Relaxed structures: CdS

Superlattices of CdS and CdSe were built with (001) interfaces. Each has n planes of S and then n of Se, and n was varied. Each stands free: its atoms and lattice relaxed, so the two kinds of layer share one in-plane lattice. The two pure crystals are given unstrained, in the same structure.

CdS (F-43m), relaxed in AM05 (VASP):
{"group": "F-43m", "cell": {"a": 5.856}, "sites": [["Cd", "4a", 0, 0, 0], ["S", "4c", 0.25, 0.25, 0.25]]}

CdS (F-43m), relaxed in r2SCAN+D3(BJ)-ATM (our DFT code):
{"group": "F-43m", "cell": {"a": 5.855}, "sites": [["Cd", "4a", 0, 0, 0], ["S", "4c", 0.25, 0.25, 0.25]]}

Cd2SeS (P-4m2), 1 + 1 superlattice, relaxed in r2SCAN (our DFT code):
{"group": "P-4m2", "cell": {"a": 4.247, "c": 6.002}, "sites": [["Cd", "2g", 0, 0.5, 0.262], ["S", "1c", 0.5, 0.5, 0.5], ["Se", "1a", 0, 0, 0]]}

Cd2SeS (P-4m2), 1 + 1 superlattice, relaxed in PBEsol (our DFT code):
{"group": "P-4m2", "cell": {"a": 4.209, "c": 5.951}, "sites": [["Cd", "2g", 0, 0.5, 0.2623], ["S", "1c", 0.5, 0.5, 0.5], ["Se", "1a", 0, 0, 0]]}

Cd2SeS (P-4m2), 1 + 1 superlattice, relaxed in AM05 (VASP):
{"group": "P-4m2", "cell": {"a": 4.232, "c": 5.986}, "sites": [["Cd", "2g", 0, 0.5, 0.2619], ["S", "1c", 0.5, 0.5, 0.5], ["Se", "1a", 0, 0, 0]]}

Cd2SeS (P-4m2), 1 + 1 superlattice, relaxed in r2SCAN+D3(BJ)-ATM (our DFT code):
{"group": "P-4m2", "cell": {"a": 4.23, "c": 5.977}, "sites": [["Cd", "2g", 0, 0.5, 0.2621], ["S", "1c", 0.5, 0.5, 0.5], ["Se", "1a", 0, 0, 0]]}

Cd2SeS (P-4m2), 1 + 1 superlattice, relaxed in PBEsol+D3 (SIESTA):
{"group": "P-4m2", "cell": {"a": 4.196, "c": 5.923}, "sites": [["Cd", "2g", 0, 0.5, 0.2633], ["S", "1c", 0.5, 0.5, 0.5], ["Se", "1a", 0, 0, 0]]}

Cd2SeS (P-4m2), 2 + 2 superlattice, relaxed in r2SCAN (our DFT code):
{"group": "P-4m2", "cell": {"a": 4.251, "c": 11.983}, "sites": [["Cd", "1b", 0.5, 0.5, 0], ["Cd", "1c", 0.5, 0.5, 0.5], ["Cd", "2e", 0, 0, 0.2627], ["S", "2g", 0, 0.5, 0.6185], ["Se", "2g", 0, 0.5, 0.1314]]}

Cd2SeS (P-4m2), 2 + 2 superlattice, relaxed in PBEsol (our DFT code):
{"group": "P-4m2", "cell": {"a": 4.213, "c": 11.883}, "sites": [["Cd", "1b", 0.5, 0.5, 0], ["Cd", "1c", 0.5, 0.5, 0.5], ["Cd", "2e", 0, 0, 0.2629], ["S", "2g", 0, 0.5, 0.6185], ["Se", "2g", 0, 0.5, 0.1314]]}

Cd2SeS (P-4m2), 2 + 2 superlattice, relaxed in AM05 (VASP):
{"group": "P-4m2", "cell": {"a": 4.234, "c": 11.958}, "sites": [["Cd", "1b", 0.5, 0.5, 0], ["Cd", "1c", 0.5, 0.5, 0.5], ["Cd", "2e", 0, 0, 0.2626], ["S", "2g", 0, 0.5, 0.6186], ["Se", "2g", 0, 0.5, 0.1313]]}

Cd2SeS (P-4m2), 2 + 2 superlattice, relaxed in r2SCAN+D3(BJ)-ATM (our DFT code):
{"group": "P-4m2", "cell": {"a": 4.234, "c": 11.932}, "sites": [["Cd", "1b", 0.5, 0.5, 0], ["Cd", "1c", 0.5, 0.5, 0.5], ["Cd", "2e", 0, 0, 0.2628], ["S", "2g", 0, 0.5, 0.6185], ["Se", "2g", 0, 0.5, 0.1314]]}

Cd2SeS (P-4m2), 2 + 2 superlattice, relaxed in PBEsol+D3 (SIESTA):
{"group": "P-4m2", "cell": {"a": 4.199, "c": 11.828}, "sites": [["Cd", "1b", 0.5, 0.5, 0], ["Cd", "1c", 0.5, 0.5, 0.5], ["Cd", "2e", 0, 0, 0.2637], ["S", "2g", 0, 0.5, 0.6181], ["Se", "2g", 0, 0.5, 0.1318]]}

Cd2SeS (P-4m2), 3 + 3 superlattice, relaxed in r2SCAN (our DFT code):
{"group": "P-4m2", "cell": {"a": 4.252, "c": 17.966}, "sites": [["Cd", "2g", 0, 0.5, 0.2629], ["Cd", "2g", 0, 0.5, 0.5789], ["Cd", "2g", 0, 0.5, 0.9123], ["S", "1d", 0, 0, 0.5], ["S", "2f", 0.5, 0.5, 0.3421], ["Se", "1b", 0.5, 0.5, 0], ["Se", "2e", 0, 0, 0.1753]]}

Cd2SeS (P-4m2), 3 + 3 superlattice, relaxed in PBEsol (our DFT code):
{"group": "P-4m2", "cell": {"a": 4.214, "c": 17.816}, "sites": [["Cd", "2g", 0, 0.5, 0.263], ["Cd", "2g", 0, 0.5, 0.5788], ["Cd", "2g", 0, 0.5, 0.9122], ["S", "1d", 0, 0, 0.5], ["S", "2f", 0.5, 0.5, 0.3422], ["Se", "1b", 0.5, 0.5, 0], ["Se", "2e", 0, 0, 0.1754]]}

Cd2SeS (P-4m2), 3 + 3 superlattice, relaxed in AM05 (VASP):
{"group": "P-4m2", "cell": {"a": 4.235, "c": 17.927}, "sites": [["Cd", "2g", 0, 0.5, 0.2627], ["Cd", "2g", 0, 0.5, 0.579], ["Cd", "2g", 0, 0.5, 0.9123], ["S", "1d", 0, 0, 0.5], ["S", "2f", 0.5, 0.5, 0.3419], ["Se", "1b", 0.5, 0.5, 0], ["Se", "2e", 0, 0, 0.1752]]}

Cd2SeS (P-4m2), 3 + 3 superlattice, relaxed in r2SCAN+D3(BJ)-ATM (our DFT code):
{"group": "P-4m2", "cell": {"a": 4.235, "c": 17.888}, "sites": [["Cd", "2g", 0, 0.5, 0.263], ["Cd", "2g", 0, 0.5, 0.5788], ["Cd", "2g", 0, 0.5, 0.9122], ["S", "1d", 0, 0, 0.5], ["S", "2f", 0.5, 0.5, 0.3422], ["Se", "1b", 0.5, 0.5, 0], ["Se", "2e", 0, 0, 0.1754]]}

Cd2SeS (P-4m2), 3 + 3 superlattice, relaxed in PBEsol+D3 (SIESTA):
{"group": "P-4m2", "cell": {"a": 4.2, "c": 17.738}, "sites": [["Cd", "2g", 0, 0.5, 0.2638], ["Cd", "2g", 0, 0.5, 0.5786], ["Cd", "2g", 0, 0.5, 0.912], ["S", "1d", 0, 0, 0.5], ["S", "2f", 0.5, 0.5, 0.3426], ["Se", "1b", 0.5, 0.5, 0], ["Se", "2e", 0, 0, 0.1759]]}

Cd2SeS (P-4m2), 4 + 4 superlattice, relaxed in r2SCAN (our DFT code):
{"group": "P-4m2", "cell": {"a": 4.252, "c": 23.952}, "sites": [["Cd", "1a", 0, 0, 0], ["Cd", "1d", 0, 0, 0.5], ["Cd", "2e", 0, 0, 0.263], ["Cd", "2f", 0.5, 0.5, 0.1316], ["Cd", "2f", 0.5, 0.5, 0.3817], ["S", "2g", 0, 0.5, 0.4408], ["S", "2g", 0, 0.5, 0.6776], ["Se", "2g", 0, 0.5, 0.1973], ["Se", "2g", 0, 0.5, 0.9342]]}

Cd2SeS (P-4m2), 4 + 4 superlattice, relaxed in PBEsol (our DFT code):
{"group": "P-4m2", "cell": {"a": 4.214, "c": 23.753}, "sites": [["Cd", "1a", 0, 0, 0], ["Cd", "1d", 0, 0, 0.5], ["Cd", "2e", 0, 0, 0.2631], ["Cd", "2f", 0.5, 0.5, 0.1317], ["Cd", "2f", 0.5, 0.5, 0.3817], ["S", "2g", 0, 0.5, 0.4409], ["S", "2g", 0, 0.5, 0.6775], ["Se", "2g", 0, 0.5, 0.1974], ["Se", "2g", 0, 0.5, 0.9342]]}

Cd2SeS (P-4m2), 4 + 4 superlattice, relaxed in AM05 (VASP):
{"group": "P-4m2", "cell": {"a": 4.235, "c": 23.903}, "sites": [["Cd", "1a", 0, 0, 0], ["Cd", "1d", 0, 0, 0.5], ["Cd", "2e", 0, 0, 0.2628], ["Cd", "2f", 0.5, 0.5, 0.1315], ["Cd", "2f", 0.5, 0.5, 0.3816], ["S", "2g", 0, 0.5, 0.4408], ["S", "2g", 0, 0.5, 0.6777], ["Se", "2g", 0, 0.5, 0.1972], ["Se", "2g", 0, 0.5, 0.9342]]}

Cd2SeS (P-4m2), 4 + 4 superlattice, relaxed in r2SCAN+D3(BJ)-ATM (our DFT code):
{"group": "P-4m2", "cell": {"a": 4.235, "c": 23.847}, "sites": [["Cd", "1a", 0, 0, 0], ["Cd", "1d", 0, 0, 0.5], ["Cd", "2e", 0, 0, 0.2631], ["Cd", "2f", 0.5, 0.5, 0.1317], ["Cd", "2f", 0.5, 0.5, 0.3817], ["S", "2g", 0, 0.5, 0.4409], ["S", "2g", 0, 0.5, 0.6775], ["Se", "2g", 0, 0.5, 0.1974], ["Se", "2g", 0, 0.5, 0.9342]]}

Cd2SeS (P-4m2), 4 + 4 superlattice, relaxed in PBEsol+D3 (SIESTA):
{"group": "P-4m2", "cell": {"a": 4.2, "c": 23.65}, "sites": [["Cd", "1a", 0, 0, 0], ["Cd", "1d", 0, 0, 0.5], ["Cd", "2e", 0, 0, 0.2639], ["Cd", "2f", 0.5, 0.5, 0.132], ["Cd", "2f", 0.5, 0.5, 0.3821], ["S", "2g", 0, 0.5, 0.441], ["S", "2g", 0, 0.5, 0.677], ["Se", "2g", 0, 0.5, 0.1979], ["Se", "2g", 0, 0.5, 0.934]]}

CdSe (F-43m), relaxed in PBEsol+D3 (SIESTA):
{"group": "F-43m", "cell": {"a": 6.063}, "sites": [["Cd", "4a", 0, 0, 0], ["Se", "4c", 0.25, 0.25, 0.25]]}
